Relaxed structures: Ti2ReB2

One point defect at a time was put into Ti2ReB2: Re-on-Ti antisite; Re vacancy; B interstitial. The perfect cell has 30 atoms. Its lattice was held, and the atoms relaxed.

A neutral Re-on-Ti antisite in Ti2ReB2 (P4/mbm), 30-atom cell, relaxed in PBEsol (VASP):
{"group": "Amm2", "cell": {"a": 9.432, "b": 8.342, "c": 8.342}, "sites": [["B", "2a", 0, 0, 0.1099], ["B", "2a", 0, 0, 0.891], ["B", "4c", 0.3339, 0, 0.8893], ["B", "4c", 0.3349, 0, 0.1111], ["B", "4d", 0, 0.1098, 0.4987], ["B", "8f", 0.3332, 0.1099, 0.4991], ["Re", "2b", 0.5, 0, 0.3262], ["Re", "4d", 0, 0.2492, 0.7502], ["Re", "8f", 0.3345, 0.2495, 0.7499], ["Ti", "2b", 0.5, 0, 0.6783], ["Ti", "4c", 0.1656, 0, 0.6787], ["Ti", "4c", 0.1671, 0, 0.3209], ["Ti", "4e", 0.5, 0.1783, 0.0002], ["Ti", "8f", 0.1669, 0.1791, 0.0001]]}

A neutral Re vacancy in Ti2ReB2 (P4/mbm), 30-atom cell, relaxed in PBEsol (VASP):
{"group": "P4/m", "cell": {"a": 5.899, "c": 9.432}, "sites": [["B", "4j", 0.0924, 0.6137, 0], ["B", "8l", 0.1075, 0.6098, 0.3313], ["Re", "1a", 0, 0, 0], ["Re", "2g", 0, 0, 0.3295], ["Re", "2h", 0.5, 0.5, 0.338], ["Ti", "4k", 0.1795, 0.3187, 0.5], ["Ti", "8l", 0.1884, 0.323, 0.1639]]}

A neutral B interstitial in Ti2ReB2 (P4/mbm), 30-atom cell, relaxed in PBEsol (VASP):
{"group": "P4/m", "cell": {"a": 5.899, "c": 9.432}, "sites": [["B", "1a", 0, 0, 0], ["B", "4k", 0.108, 0.389, 0.5], ["B", "8l", 0.1101, 0.3916, 0.1713], ["Re", "1b", 0, 0, 0.5], ["Re", "1d", 0.5, 0.5, 0.5], ["Re", "2g", 0, 0, 0.1992], ["Re", "2h", 0.5, 0.5, 0.1678], ["Ti", "4j", 0.1797, 0.6744, 0], ["Ti", "8l", 0.1835, 0.6739, 0.3371]]}
